Relaxed structures: Cu2InGaO4

One point defect at a time was put into Cu2InGaO4: O vacancy (next to 1 Cu and 3 Ga); Ga vacancy; H interstitial. The perfect cell has 32 atoms. Its lattice was held, and the atoms relaxed.

A neutral O vacancy (next to 1 Cu and 3 Ga) in Cu2InGaO4 (P-3m1), 32-atom cell, relaxed in PBEsol (VASP):
31
Lattice="6.275 0 0 -3.1375 5.4343 0 0 0 11.5435" pbc="T T T"
Ga 1.528 2.856 0.092
Ga 2.995 5.398 0.092
O 0.05 1.781 0.923
O 3.047 1.819 0.874
O -1.622 4.601 0.874
O 1.542 4.542 1.017
Cu 3.024 1.733 2.733
Cu -1.559 4.664 2.733
Cu 0.136 1.732 2.777
Cu 1.565 4.529 2.847
O 0.061 1.775 4.616
O 3.125 1.782 4.584
O -1.55 4.552 4.584
O 1.6 4.509 4.68
In -1.548 2.704 5.663
In 1.595 2.682 5.834
In -3.095 5.426 5.834
In 0.011 5.427 5.797
O 4.723 0.932 6.91
O -0.015 3.593 6.91
O 3.198 3.586 6.92
O 1.609 0.881 7.041
Cu 4.701 0.98 8.742
Cu -0.068 3.588 8.742
Cu 3.186 3.594 8.751
Cu 1.879 0.725 8.987
O 4.749 0.939 10.583
O -0.009 3.567 10.583
O 3.09 3.649 10.576
Ga 2.888 0.142 11.133
Ga 4.667 2.738 11.521

A neutral H interstitial in Cu2InGaO4 (P-3m1), 32-atom cell, relaxed in PBEsol (VASP):
{"group": "P3m1", "cell": {"a": 6.275, "c": 11.544}, "sites": [["Cu", "1a", 0, 0, 0.7559], ["Cu", "1b", "1/3", "2/3", 0.2388], ["Cu", "3d", 0.0092, 0.5046, 0.7562], ["Cu", "3d", 0.3177, 0.1588, 0.2392], ["Ga", "1c", "2/3", "1/3", 0.996], ["Ga", "3d", 0.1668, 0.3336, 0.9964], ["H", "1a", 0, 0, 0.2395], ["In", "1c", "2/3", "1/3", 0.5022], ["In", "3d", 0.1666, 0.3332, 0.4975], ["O", "1a", 0, 0, 0.5973], ["O", "1a", 0, 0, 0.9151], ["O", "1b", "1/3", "2/3", 0.0807], ["O", "1b", "1/3", "2/3", 0.3966], ["O", "3d", 0.0021, 0.5011, 0.9148], ["O", "3d", 0.0034, 0.5017, 0.598], ["O", "3d", 0.3364, 0.1682, 0.0788], ["O", "3d", 0.3377, 0.1688, 0.399]]}
